Relaxed structures: Zn5S3SeTe

Biaxial strain was applied to Zn5S3SeTe in the (0001) plane. Positive strain is tensile. Indices refer to the conventional cell of the ordered crystal (R3m). The atoms and the rest of the lattice relaxed, so that the only stress is the imposed one.

Zn5S3SeTe (R3m), relaxed in PBE (VASP):
{"group": "R3m", "cell": {"a": 3.997, "c": 49.082}, "sites": [["S", "3a", 0, 0, 0.3143], ["S", "3a", 0, 0, 0.5167], ["S", "3a", 0, 0, 0.7871], ["Se", "3a", 0, 0, 0.915], ["Te", "3a", 0, 0, 0.0497], ["Zn", "3a", 0, 0, 0.2661], ["Zn", "3a", 0, 0, 0.4684], ["Zn", "3a", 0, 0, 0.7394], ["Zn", "3a", 0, 0, 0.8644], ["Zn", "3a", 0, 0, 0.9955]]}

Zn5S3SeTe (started in R3m), relaxed in LDA (CP2K):
{"group": "Cm", "cell": {"a": 6.745, "b": 3.894, "c": 16.118, "beta": 98.02}, "sites": [["S", "2a", 0.1859, 0.5, 0.0573], ["S", "2a", 0.2125, 0, 0.6382], ["S", "2a", 0.4833, 0, 0.4498], ["Se", "2a", 0.0851, 0, 0.2552], ["Te", "2a", 0.4504, 0.5, 0.8512], ["Zn", "2a", 0.0048, 0, 0.0139], ["Zn", "2a", 0.0314, 0.5, 0.5948], ["Zn", "2a", 0.1357, 0, 0.4069], ["Zn", "2a", 0.234, 0.5, 0.2017], ["Zn", "2a", 0.2603, 0, 0.781]]}

Zn5S3SeTe (R3m), -1.2% biaxial strain in the (0001) plane, relaxed in PBE (VASP):
{"group": "Cm", "cell": {"a": 6.838, "b": 3.949, "c": 16.637, "beta": 97.88}, "sites": [["S", "2a", 0.0158, 0.5, 0.5494], ["S", "2a", 0.2866, 0.5, 0.3607], ["S", "2a", 0.3151, 0, 0.9423], ["Se", "2a", 0.4147, 0.5, 0.7444], ["Te", "2a", 0.0496, 0, 0.1484], ["Zn", "2a", 0.2398, 0.5, 0.219], ["Zn", "2a", 0.2663, 0, 0.7992], ["Zn", "2a", 0.3639, 0.5, 0.5939], ["Zn", "2a", 0.4682, 0, 0.4056], ["Zn", "2a", 0.4968, 0.5, 0.9871]]}

Zn5S3SeTe (R3m), -1.2% biaxial strain in the (0001) plane, relaxed in LDA (CP2K):
{"group": "Cm", "cell": {"a": 6.663, "b": 3.847, "c": 16.236, "beta": 97.86}, "sites": [["S", "2a", 0.1861, 0.5, 0.0579], ["S", "2a", 0.2128, 0, 0.6388], ["S", "2a", 0.4835, 0, 0.4505], ["Se", "2a", 0.0853, 0, 0.2559], ["Te", "2a", 0.4506, 0.5, 0.852], ["Zn", "2a", 0.0046, 0, 0.0133], ["Zn", "2a", 0.0312, 0.5, 0.5942], ["Zn", "2a", 0.1355, 0, 0.4062], ["Zn", "2a", 0.2337, 0.5, 0.201], ["Zn", "2a", 0.2601, 0, 0.7802]]}

Zn5S3SeTe (R3m), -2.4% biaxial strain in the (0001) plane, relaxed in PBE (VASP):
{"group": "Cm", "cell": {"a": 6.755, "b": 3.901, "c": 16.75, "beta": 97.73}, "sites": [["S", "2a", 0.0157, 0.5, 0.5487], ["S", "2a", 0.2868, 0.5, 0.3602], ["S", "2a", 0.3146, 0, 0.9417], ["Se", "2a", 0.4142, 0.5, 0.7437], ["Te", "2a", 0.0493, 0, 0.1477], ["Zn", "2a", 0.24, 0.5, 0.2199], ["Zn", "2a", 0.2662, 0, 0.7998], ["Zn", "2a", 0.3642, 0.5, 0.5944], ["Zn", "2a", 0.4688, 0, 0.4062], ["Zn", "2a", 0.4968, 0.5, 0.9877]]}

Zn5S3SeTe (R3m), -2.4% biaxial strain in the (0001) plane, relaxed in LDA (CP2K):
{"group": "Cm", "cell": {"a": 6.582, "b": 3.8, "c": 16.357, "beta": 97.71}, "sites": [["S", "2a", 0.0163, 0.5, 0.5488], ["S", "2a", 0.287, 0.5, 0.3605], ["S", "2a", 0.3136, 0, 0.9415], ["Se", "2a", 0.4145, 0.5, 0.7433], ["Te", "2a", 0.049, 0, 0.1472], ["Zn", "2a", 0.2401, 0.5, 0.2206], ["Zn", "2a", 0.2666, 0, 0.7999], ["Zn", "2a", 0.3649, 0.5, 0.5944], ["Zn", "2a", 0.469, 0, 0.4064], ["Zn", "2a", 0.4956, 0.5, 0.9874]]}

Zn5S3SeTe (R3m), -3.6% biaxial strain in the (0001) plane, relaxed in PBE (VASP):
{"group": "Cm", "cell": {"a": 6.672, "b": 3.853, "c": 16.87, "beta": 97.59}, "sites": [["S", "2a", 0.0158, 0.5, 0.5481], ["S", "2a", 0.2866, 0.5, 0.3596], ["S", "2a", 0.314, 0, 0.9411], ["Se", "2a", 0.4143, 0.5, 0.7429], ["Te", "2a", 0.0489, 0, 0.1469], ["Zn", "2a", 0.2401, 0.5, 0.2208], ["Zn", "2a", 0.2668, 0, 0.8005], ["Zn", "2a", 0.3648, 0.5, 0.595], ["Zn", "2a", 0.469, 0, 0.4069], ["Zn", "2a", 0.4965, 0.5, 0.9883]]}

Zn5S3SeTe (R3m), -3.6% biaxial strain in the (0001) plane, relaxed in LDA (CP2K):
{"group": "Cm", "cell": {"a": 6.501, "b": 3.754, "c": 16.487, "beta": 97.55}, "sites": [["S", "2a", 0.1866, 0.5, 0.0592], ["S", "2a", 0.2132, 0, 0.6402], ["S", "2a", 0.484, 0, 0.452], ["Se", "2a", 0.0858, 0, 0.2574], ["Te", "2a", 0.4513, 0.5, 0.8537], ["Zn", "2a", 0.0042, 0, 0.0119], ["Zn", "2a", 0.0308, 0.5, 0.5929], ["Zn", "2a", 0.1349, 0, 0.4048], ["Zn", "2a", 0.2331, 0.5, 0.1993], ["Zn", "2a", 0.2595, 0, 0.7785]]}

Zn5S3SeTe (R3m), -3.6% biaxial strain in the (0001) plane, other dimensions held, relaxed in PBE (VASP):
{"group": "Cm", "cell": {"a": 6.672, "b": 3.853, "c": 16.512, "beta": 97.76}, "sites": [["S", "2a", 0.0161, 0.5, 0.5489], ["S", "2a", 0.2868, 0.5, 0.3605], ["S", "2a", 0.3142, 0, 0.9418], ["Se", "2a", 0.4147, 0.5, 0.7435], ["Te", "2a", 0.0487, 0, 0.1471], ["Zn", "2a", 0.2397, 0.5, 0.2203], ["Zn", "2a", 0.2669, 0, 0.7999], ["Zn", "2a", 0.3646, 0.5, 0.5943], ["Zn", "2a", 0.4687, 0, 0.4062], ["Zn", "2a", 0.4962, 0.5, 0.9875]]}

Zn5S3SeTe (R3m), -3.6% biaxial strain in the (0001) plane, other dimensions held, relaxed in LDA (CP2K):
{"group": "Cm", "cell": {"a": 6.501, "b": 3.754, "c": 16.106, "beta": 97.73}, "sites": [["S", "2a", 0.1863, 0.5, 0.0584], ["S", "2a", 0.2128, 0, 0.639], ["S", "2a", 0.4836, 0, 0.451], ["Se", "2a", 0.0856, 0, 0.2569], ["Te", "2a", 0.4512, 0.5, 0.8534], ["Zn", "2a", 0.0045, 0, 0.0128], ["Zn", "2a", 0.031, 0.5, 0.5936], ["Zn", "2a", 0.1352, 0, 0.4057], ["Zn", "2a", 0.2333, 0.5, 0.2001], ["Zn", "2a", 0.2598, 0, 0.779]]}
